Relaxed structures: BaPb

In BaPb, a fraction x of the Ba atoms was replaced by Sr. Every composition used one cell of 8 atoms with 4 of these sites, and the atoms and the lattice relaxed.

BaPb (P21/m), relaxed in PBE (Quantum ESPRESSO):
{"group": "P2_1/m", "cell": {"a": 5.392, "b": 4.877, "c": 6.997, "beta": 112.65}, "sites": [["Ba", "2e", 0.1333, 0.75, 0.2667], ["Pb", "2e", 0.4216, 0.75, 0.8433]]}

BaPb (P21/m), relaxed in PBEsol (VASP):
{"group": "P2_1/m", "cell": {"a": 5.293, "b": 4.777, "c": 6.865, "beta": 112.66}, "sites": [["Ba", "2e", 0.1339, 0.75, 0.2679], ["Pb", "2e", 0.4217, 0.75, 0.8434]]}

BaSrPb2 (Pm), relaxed in PBE (Quantum ESPRESSO):
{"group": "Pm", "cell": {"a": 5.242, "b": 4.782, "c": 6.897, "beta": 112.28}, "sites": [["Ba", "1a", 0.8639, 0, 0.727], ["Pb", "1a", 0.5835, 0, 0.168], ["Pb", "1b", 0.4225, 0.5, 0.8441], ["Sr", "1b", 0.1302, 0.5, 0.261]]}

BaSrPb2 (Pm), relaxed in PBEsol (VASP):
{"group": "Pm", "cell": {"a": 5.151, "b": 4.691, "c": 6.779, "beta": 112.28}, "sites": [["Ba", "1a", 0.8632, 0, 0.7258], ["Pb", "1a", 0.5832, 0, 0.1672], ["Pb", "1b", 0.4224, 0.5, 0.844], ["Sr", "1b", 0.1312, 0.5, 0.263]]}

SrPb (P21/m), relaxed in PBE (Quantum ESPRESSO):
{"group": "P2_1/m", "cell": {"a": 5.121, "b": 4.691, "c": 6.719, "beta": 112.36}, "sites": [["Pb", "2e", 0.4158, 0.75, 0.8305], ["Sr", "2e", 0.1333, 0.75, 0.2673]]}

SrPb (P21/m), relaxed in PBEsol (VASP):
{"group": "P2_1/m", "cell": {"a": 5.039, "b": 4.61, "c": 6.62, "beta": 112.36}, "sites": [["Pb", "2e", 0.4157, 0.25, 0.8312], ["Sr", "2e", 0.1344, 0.25, 0.2689]]}
